Relaxed structures: ZrHfS3Te

Biaxial strain was applied to ZrHfS3Te in the (0001) plane. Positive strain is tensile. Indices refer to the conventional cell of the ordered crystal (P3m1). The atoms and the rest of the lattice relaxed, so that the only stress is the imposed one.

ZrHfS3Te (P3m1), -1% biaxial strain in the (0001) plane, relaxed in r2SCAN+rVV10 (our DFT code):
{"group": "P3m1", "cell": {"a": 3.687, "c": 12.524}, "sites": [["Hf", "1b", "1/3", "2/3", 0.1344], ["S", "1a", 0, 0, 0.247], ["S", "1c", "2/3", "1/3", 0.0212], ["S", "1c", "2/3", "1/3", 0.491], ["Te", "1b", "1/3", "2/3", 0.7567], ["Zr", "1a", 0, 0, 0.5998]]}

ZrHfS3Te (P3m1), -1% biaxial strain in the (0001) plane, relaxed in rVV10 (our DFT code):
{"group": "P3m1", "cell": {"a": 3.715, "c": 12.49}, "sites": [["Hf", "1b", "1/3", "2/3", 0.1348], ["S", "1a", 0, 0, 0.2493], ["S", "1c", "2/3", "1/3", 0.0193], ["S", "1c", "2/3", "1/3", 0.4885], ["Te", "1b", "1/3", "2/3", 0.7596], ["Zr", "1a", 0, 0, 0.5985]]}

ZrHfS3Te (P3m1), -1% biaxial strain in the (0001) plane, relaxed in LDA (VASP):
{"group": "P3m1", "cell": {"a": 3.593, "c": 12.232}, "sites": [["Hf", "1b", "1/3", "2/3", 0.1346], ["S", "1a", 0, 0, 0.251], ["S", "1c", "2/3", "1/3", 0.017], ["S", "1c", "2/3", "1/3", 0.486], ["Te", "1b", "1/3", "2/3", 0.7623], ["Zr", "1a", 0, 0, 0.5992]]}

ZrHfS3Te (P3m1), -0.5% biaxial strain in the (0001) plane, relaxed in r2SCAN+rVV10 (our DFT code):
{"group": "P3m1", "cell": {"a": 3.706, "c": 12.483}, "sites": [["Hf", "1b", "1/3", "2/3", 0.1344], ["S", "1a", 0, 0, 0.2466], ["S", "1c", "2/3", "1/3", 0.0215], ["S", "1c", "2/3", "1/3", 0.4915], ["Te", "1b", "1/3", "2/3", 0.7563], ["Zr", "1a", 0, 0, 0.5997]]}

ZrHfS3Te (P3m1), -0.5% biaxial strain in the (0001) plane, relaxed in rVV10 (our DFT code):
{"group": "P3m1", "cell": {"a": 3.734, "c": 12.444}, "sites": [["Hf", "1b", "1/3", "2/3", 0.1348], ["S", "1a", 0, 0, 0.2491], ["S", "1c", "2/3", "1/3", 0.0196], ["S", "1c", "2/3", "1/3", 0.4889], ["Te", "1b", "1/3", "2/3", 0.7593], ["Zr", "1a", 0, 0, 0.5983]]}

ZrHfS3Te (P3m1), -0.5% biaxial strain in the (0001) plane, relaxed in LDA (VASP):
{"group": "P3m1", "cell": {"a": 3.611, "c": 12.194}, "sites": [["Hf", "1b", "1/3", "2/3", 0.1345], ["S", "1a", 0, 0, 0.2506], ["S", "1c", "2/3", "1/3", 0.0173], ["S", "1c", "2/3", "1/3", 0.4864], ["Te", "1b", "1/3", "2/3", 0.762], ["Zr", "1a", 0, 0, 0.5991]]}

ZrHfS3Te (P3m1), +0.5% biaxial strain in the (0001) plane, relaxed in r2SCAN+rVV10 (our DFT code):
{"group": "P3m1", "cell": {"a": 3.743, "c": 12.402}, "sites": [["Hf", "1b", "1/3", "2/3", 0.1343], ["S", "1a", 0, 0, 0.2459], ["S", "1c", "2/3", "1/3", 0.0222], ["S", "1c", "2/3", "1/3", 0.4923], ["Te", "1b", "1/3", "2/3", 0.7558], ["Zr", "1a", 0, 0, 0.5995]]}

ZrHfS3Te (P3m1), +0.5% biaxial strain in the (0001) plane, relaxed in rVV10 (our DFT code):
{"group": "P3m1", "cell": {"a": 3.772, "c": 12.353}, "sites": [["Hf", "1b", "1/3", "2/3", 0.1348], ["S", "1a", 0, 0, 0.2485], ["S", "1c", "2/3", "1/3", 0.0203], ["S", "1c", "2/3", "1/3", 0.4898], ["Te", "1b", "1/3", "2/3", 0.7586], ["Zr", "1a", 0, 0, 0.5981]]}

ZrHfS3Te (P3m1), +0.5% biaxial strain in the (0001) plane, relaxed in LDA (VASP):
{"group": "P3m1", "cell": {"a": 3.648, "c": 12.114}, "sites": [["Hf", "1b", "1/3", "2/3", 0.1345], ["S", "1a", 0, 0, 0.2499], ["S", "1c", "2/3", "1/3", 0.018], ["S", "1c", "2/3", "1/3", 0.4872], ["Te", "1b", "1/3", "2/3", 0.7616], ["Zr", "1a", 0, 0, 0.5988]]}

ZrHfS3Te (P3m1), +1% biaxial strain in the (0001) plane, relaxed in r2SCAN+rVV10 (our DFT code):
{"group": "P3m1", "cell": {"a": 3.762, "c": 12.361}, "sites": [["Hf", "1b", "1/3", "2/3", 0.1343], ["S", "1a", 0, 0, 0.2456], ["S", "1c", "2/3", "1/3", 0.0226], ["S", "1c", "2/3", "1/3", 0.4926], ["Te", "1b", "1/3", "2/3", 0.7555], ["Zr", "1a", 0, 0, 0.5993]]}

ZrHfS3Te (P3m1), +1% biaxial strain in the (0001) plane, relaxed in rVV10 (our DFT code):
{"group": "P3m1", "cell": {"a": 3.79, "c": 12.308}, "sites": [["Hf", "1b", "1/3", "2/3", 0.1347], ["S", "1a", 0, 0, 0.2482], ["S", "1c", "2/3", "1/3", 0.0206], ["S", "1c", "2/3", "1/3", 0.4903], ["Te", "1b", "1/3", "2/3", 0.7583], ["Zr", "1a", 0, 0, 0.598]]}

ZrHfS3Te (P3m1), +1% biaxial strain in the (0001) plane, relaxed in LDA (VASP):
{"group": "P3m1", "cell": {"a": 3.666, "c": 12.071}, "sites": [["Hf", "1b", "1/3", "2/3", 0.1345], ["S", "1a", 0, 0, 0.2496], ["S", "1c", "2/3", "1/3", 0.0184], ["S", "1c", "2/3", "1/3", 0.4877], ["Te", "1b", "1/3", "2/3", 0.7613], ["Zr", "1a", 0, 0, 0.5986]]}

ZrHfS3Te (P3m1), +1% biaxial strain in the (0001) plane, other dimensions held, relaxed in r2SCAN+rVV10 (our DFT code):
{"group": "P3m1", "cell": {"a": 3.762, "c": 12.443}, "sites": [["Hf", "1b", "1/3", "2/3", 0.1343], ["S", "1a", 0, 0, 0.245], ["S", "1c", "2/3", "1/3", 0.0232], ["S", "1c", "2/3", "1/3", 0.4933], ["Te", "1b", "1/3", "2/3", 0.7547], ["Zr", "1a", 0, 0, 0.5994]]}

ZrHfS3Te (P3m1), +1% biaxial strain in the (0001) plane, other dimensions held, relaxed in rVV10 (our DFT code):
{"group": "P3m1", "cell": {"a": 3.79, "c": 12.395}, "sites": [["Hf", "1b", "1/3", "2/3", 0.1347], ["S", "1a", 0, 0, 0.2475], ["S", "1c", "2/3", "1/3", 0.0213], ["S", "1c", "2/3", "1/3", 0.491], ["Te", "1b", "1/3", "2/3", 0.7574], ["Zr", "1a", 0, 0, 0.5981]]}

ZrHfS3Te (P3m1), +1% biaxial strain in the (0001) plane, other dimensions held, relaxed in LDA (VASP):
{"group": "P3m1", "cell": {"a": 3.666, "c": 12.155}, "sites": [["Hf", "1b", "1/3", "2/3", 0.1345], ["S", "1a", 0, 0, 0.2489], ["S", "1c", "2/3", "1/3", 0.0191], ["S", "1c", "2/3", "1/3", 0.4884], ["Te", "1b", "1/3", "2/3", 0.7605], ["Zr", "1a", 0, 0, 0.5987]]}
